Relaxed structures: B3SbAs2

Films of B3SbAs2 with (010) faces were cut to different thicknesses. Each has the bulk's composition, and bare surfaces. Indices refer to the conventional cell of the ordered crystal (Imm2). On the cubic axes of the simpler crystal in which Sb and As aren't told apart, (010) is of the type {110}. The in-plane lattice was held at the bulk's, and all atoms relaxed.

The (010) surface of B3SbAs2 (Imm2), 5.2 Å film, relaxed in r2SCAN (VASP):
6
Lattice="4.9493 0 0 0 3.4937 0 0 0 16.6939" pbc="T T F"
As 0.002 0 6.411
B 3.955 1.747 6.865
B 0.918 0 8.347
Sb 2.303 1.747 8.347
B 3.955 1.747 9.829
As 0.002 0 10.282

The (010) surface of B3SbAs2 (Imm2), 5.2 Å film, relaxed in PBEsol (VASP):
6
Lattice="4.935 0 0 0 3.4834 0 0 0 16.6939" pbc="T T F"
As 0.005 0 6.412
B 3.966 1.742 6.914
B 0.867 0 8.347
Sb 2.295 1.742 8.347
B 3.966 1.742 9.78
As 0.005 0 10.282

The (010) surface of B3SbAs2 (Imm2), 10.5 Å film, relaxed in r2SCAN (VASP):
12
Lattice="4.9493 0 0 0 3.4937 0 0 0 21.9208" pbc="T T F"
As 0.072 0 6.395
B 4.02 1.747 6.866
B 1.021 0 8.324
Sb 2.379 1.747 8.337
As 4.881 0 10.093
B 3.711 1.747 10.207
B 1.236 0 11.714
As 2.407 1.747 11.828
Sb 4.854 0 13.584
B 3.496 1.747 13.596
B 1.546 0 15.055
As 2.547 1.747 15.526

The (010) surface of B3SbAs2 (Imm2), 10.5 Å film, relaxed in PBEsol (VASP):
12
Lattice="4.935 0 0 0 3.4834 0 0 0 21.9208" pbc="T T F"
As 0.081 0 6.397
B 4.019 1.742 6.887
B 1.009 0 8.329
Sb 2.373 1.742 8.345
As 4.861 0 10.093
B 3.695 1.742 10.212
B 1.228 0 11.709
As 2.393 1.742 11.828
Sb 4.84 0 13.575
B 3.476 1.742 13.592
B 1.552 0 15.034
As 2.549 1.742 15.524

The (010) surface of B3SbAs2 (Imm2), 15.7 Å film, relaxed in r2SCAN (VASP):
18
Lattice="4.9493 0 0 0 3.4937 0 0 0 27.1476" pbc="T T F"
As 0.098 0 6.389
B 4.047 1.747 6.859
B 1.047 0 8.32
Sb 2.405 1.747 8.328
As 4.907 0 10.088
B 3.737 1.747 10.196
B 1.255 0 11.719
As 2.431 1.747 11.807
Sb 4.889 0 13.574
B 3.514 1.747 13.574
As 2.431 1.747 15.341
B 1.255 0 15.429
B 3.737 1.747 16.952
As 4.907 0 17.06
B 1.047 0 18.827
Sb 2.405 1.747 18.82
B 4.047 1.747 20.289
As 0.098 0 20.759

The (010) surface of B3SbAs2 (Imm2), 15.7 Å film, relaxed in PBEsol (VASP):
18
Lattice="4.935 0 0 0 3.4834 0 0 0 27.1476" pbc="T T F"
As 0.111 0 6.398
B 4.051 1.742 6.888
B 1.035 0 8.33
Sb 2.402 1.742 8.342
As 4.889 0 10.094
B 3.721 1.742 10.206
B 1.246 0 11.723
As 2.418 1.742 11.811
Sb 4.874 0 13.574
B 3.495 1.742 13.574
As 2.418 1.742 15.337
B 1.246 0 15.425
B 3.721 1.742 16.941
As 4.889 0 17.054
B 1.035 0 18.817
Sb 2.402 1.742 18.806
B 4.051 1.742 20.26
As 0.111 0 20.75

The (010) surface of B3SbAs2 (Imm2), 20.9 Å film, relaxed in r2SCAN (VASP):
24
Lattice="4.9493 0 0 0 3.4937 0 0 0 32.3744" pbc="T T F"
As 0.111 0 6.378
B 4.06 1.747 6.848
B 1.06 0 8.309
Sb 2.418 1.747 8.317
As 4.921 0 10.077
B 3.75 1.747 10.186
B 1.268 0 11.709
As 2.444 1.747 11.798
Sb 4.902 0 13.564
B 3.526 1.747 13.567
As 2.444 1.747 15.335
B 1.268 0 15.418
As 4.919 0 17.04
B 3.743 1.747 16.957
B 1.051 0 18.807
Sb 2.427 1.747 18.811
As 4.919 0 20.576
B 3.743 1.747 20.665
B 1.275 0 22.188
As 2.446 1.747 22.297
Sb 4.893 0 24.057
B 3.534 1.747 24.065
B 1.585 0 25.527
As 2.586 1.747 25.996

The (010) surface of B3SbAs2 (Imm2), 20.9 Å film, relaxed in PBEsol (VASP):
24
Lattice="4.935 0 0 0 3.4834 0 0 0 32.3744" pbc="T T F"
As 0.125 0 6.4
B 4.063 1.742 6.888
B 1.051 0 8.333
Sb 2.414 1.742 8.344
As 4.903 0 10.095
B 3.737 1.742 10.208
B 1.262 0 11.723
As 2.432 1.742 11.812
Sb 4.887 0 13.571
B 3.51 1.742 13.576
As 2.432 1.742 15.338
B 1.261 0 15.42
As 4.899 0 17.036
B 3.729 1.742 16.955
B 1.043 0 18.798
Sb 2.419 1.742 18.803
As 4.9 0 20.562
B 3.729 1.742 20.652
B 1.27 0 22.166
As 2.435 1.742 22.279
Sb 4.882 0 24.031
B 3.519 1.742 24.041
B 1.596 0 25.486
As 2.592 1.742 25.974
